Orthorhombic YAlN2 from first principles

The starting structure is that of InAlN2 (Pna2_1), with In replaced by Y.

We optimised the atoms and lattice with plane-wave HSE06 in our DFT code, keeping the symmetry. We then ran the hybrid HISS+SOC (our DFT code) on the result. For comparison we relaxed it with r2SCAN (our DFT code).

Computing times, on virtual CPUs of a shared AMD EPYC server
Method | k-points | One run
HSE06 (our DFT code) | 4×4×5 | 1.8 min on 2 CPUs
HSE06 (VASP) | 3×3×3 | not given
r2SCAN (our DFT code) | 4×4×5 | 56 s on 1 CPU
r2SCAN+D3(BJ) (our DFT code) | 4×4×5 | 2 min on 1 CPU
mBEEF (VASP) | 4×4×5 | not given
HISS+SOC (our DFT code) | 3×3×3 | 2.9 min on 4 CPUs
One run is the wall time to compute the 16-atom cell from scratch, at fixed geometry with those k-points, plus any analysis of its bands, orbitals and charges, which differs between methods. Semilocal runs correct the energies, forces and stresses of HSE06 (VASP) and HISS+SOC (our DFT code) for a coarse k-mesh, and a single run's time leaves them out.

HISS is a doubly range-separated hybrid on PBE, with exact exchange only at middle range.

The crystal is orthorhombic (Pna21). Its primitive cell in POSCAR format:
YAlN2
1.0
5.959 0 0
0 6.9923 0
0 0 5.2368
N Al Y
8 4 4
Direct
0.5409 0.3998 0.3597
0.4591 0.6002 0.8597
0.9591 0.8998 0.8597
0.0409 0.1002 0.3597
0.6107 0.8493 0.4264
0.3893 0.1507 0.9264
0.8893 0.3493 0.9264
0.1107 0.6507 0.4264
0.5703 0.3733 0.0029
0.4297 0.6267 0.5029
0.9297 0.8733 0.5029
0.0703 0.1267 0.0029
0.6059 0.8788 0.981
0.3941 0.1212 0.481
0.8941 0.3788 0.481
0.1059 0.6212 0.981

Y has 4 N at 2.20 to 2.34 Å; Al has 4 N at 1.88 to 1.95 Å.

Band gap (eV): HSE06 gives 3.53, r2SCAN gives 2.77, HISS+SOC gives 4.12
Formation energy (eV/atom): HSE06 gives −1.493, r2SCAN gives −1.623
Volume per atom (Å³): HSE06 gives 13.64, r2SCAN gives 13.71
Harmonic-mean electron mass (m_e): r2SCAN gives 0.829, HISS+SOC gives 0.806
Harmonic-mean hole mass (m_e): r2SCAN gives 1.11, HISS+SOC gives 1.12

In HSE06 the gap is indirect; the valence edge is mainly N p.

At 0 K, PBEsol in our DFT code finds no imaginary vibration at the zone centre.